Relaxed structures: MgO

One point defect at a time was put into MgO: O interstitial; Li interstitial. The perfect cell has 48 atoms. Its lattice was held, and the atoms relaxed.

A neutral O interstitial in MgO (P63mc), 48-atom cell, relaxed in r2SCAN (VASP):
49
Lattice="6.5699 0 5.0226 -3.2849 5.6897 5.0226 -3.2849 -5.6897 5.0226" pbc="T T T"
Mg -0.045 -1.881 2.511
Mg 1.689 0.944 2.558
O -0.277 1.757 2.719
O -0.049 -1.903 4.495
O 1.676 0.934 4.53
O -1.748 0.882 4.573
Mg -0.04 1.88 4.92
Mg 1.61 -0.962 4.991
Mg 3.295 1.892 5.026
Mg -1.668 4.756 5.034
Mg -1.694 -0.998 5.09
O -2.751 -3.475 6.564
O 4.888 -0.99 6.916
O -0.044 1.909 6.938
O 0.032 -3.811 6.986
O 1.604 -0.954 6.97
O -3.31 1.927 6.985
O 3.219 1.879 6.999
O -1.683 4.765 7.016
O -1.65 -0.914 7.061
Mg 3.247 -1.913 7.416
Mg -0.022 -1.916 7.518
Mg 1.558 0.948 7.479
Mg -1.666 0.983 7.503
Mg -0.023 3.787 7.473
Mg -3.29 -1.848 7.605
Mg 4.657 0.776 7.637
O 3.277 -1.865 9.369
O -4.902 0.905 9.393
O 1.641 -4.742 9.479
O -0.004 -1.913 9.501
O 1.608 0.949 9.485
O -1.654 0.959 9.5
O -0.026 3.78 9.483
O 3.285 3.797 9.48
O -3.296 -1.849 9.58
Mg 3.31 -3.785 9.711
Mg 1.649 -0.963 9.972
Mg -1.632 -0.939 10.029
Mg -3.312 1.877 10.021
Mg -0.023 1.891 10.021
Mg 3.235 1.917 10.042
Mg 1.63 4.736 9.97
O -1.638 -0.967 12.02
O 1.657 -0.993 11.954
O -0.003 1.861 12.028
Mg 0.011 -1.915 12.523
Mg -1.655 0.917 12.511
Mg 1.664 0.903 12.461

A neutral Li interstitial in MgO (P63mc), 48-atom cell, relaxed in r2SCAN (VASP):
{"group": "R3", "cell": {"a": 11.379, "c": 15.068}, "sites": [["Li", "3a", 0, 0, 0.1002], ["Mg", "9b", 0.0002, 0.6695, 0.1672], ["Mg", "9b", 0.0015, 0.8279, 0.9994], ["Mg", "9b", 0.0019, 0.8349, 0.3361], ["Mg", "9b", 0.0038, 0.1682, 0.5006], ["Mg", "9b", 0.0096, 0.338, 0.672], ["Mg", "9b", 0.1552, 0.4874, 0.8469], ["Mg", "9b", 0.1644, 0.0028, 0.833], ["Mg", "9b", 0.1676, 0.1642, 0.666], ["O", "9b", 0.0011, 0.8387, 0.2032], ["O", "9b", 0.0029, 0.6691, 0.3692], ["O", "9b", 0.003, 0.8337, 0.8699], ["O", "9b", 0.0032, 0.1676, 0.7027], ["O", "9b", 0.0116, 0.3365, 0.5403], ["O", "9b", 0.1577, 0.0014, 0.0452], ["O", "9b", 0.1636, 0.495, 0.0342], ["O", "9b", 0.168, 0.6705, 0.2009]]}

A neutral Li interstitial in MgO (P63mc), 48-atom cell, relaxed in PBEsol (VASP):
{"group": "R3", "cell": {"a": 11.435, "c": 15.043}, "sites": [["Li", "3a", 0, 0, 0.6004], ["Mg", "9b", 0.0017, 0.828, 0.4999], ["Mg", "9b", 0.002, 0.8348, 0.8368], ["Mg", "9b", 0.0029, 0.6667, 0.3342], ["Mg", "9b", 0.0038, 0.1684, 0.0007], ["Mg", "9b", 0.0103, 0.3383, 0.1725], ["Mg", "9b", 0.1552, 0.4873, 0.3481], ["Mg", "9b", 0.1642, 0.0028, 0.3331], ["Mg", "9b", 0.1676, 0.1641, 0.1659], ["O", "9b", 0.0011, 0.8387, 0.7031], ["O", "9b", 0.003, 0.8338, 0.3696], ["O", "9b", 0.0031, 0.6691, 0.8688], ["O", "9b", 0.0033, 0.1675, 0.202], ["O", "9b", 0.0121, 0.3368, 0.0399], ["O", "9b", 0.1576, 0.0015, 0.5454], ["O", "9b", 0.1633, 0.4946, 0.5335], ["O", "9b", 0.168, 0.6706, 0.7]]}
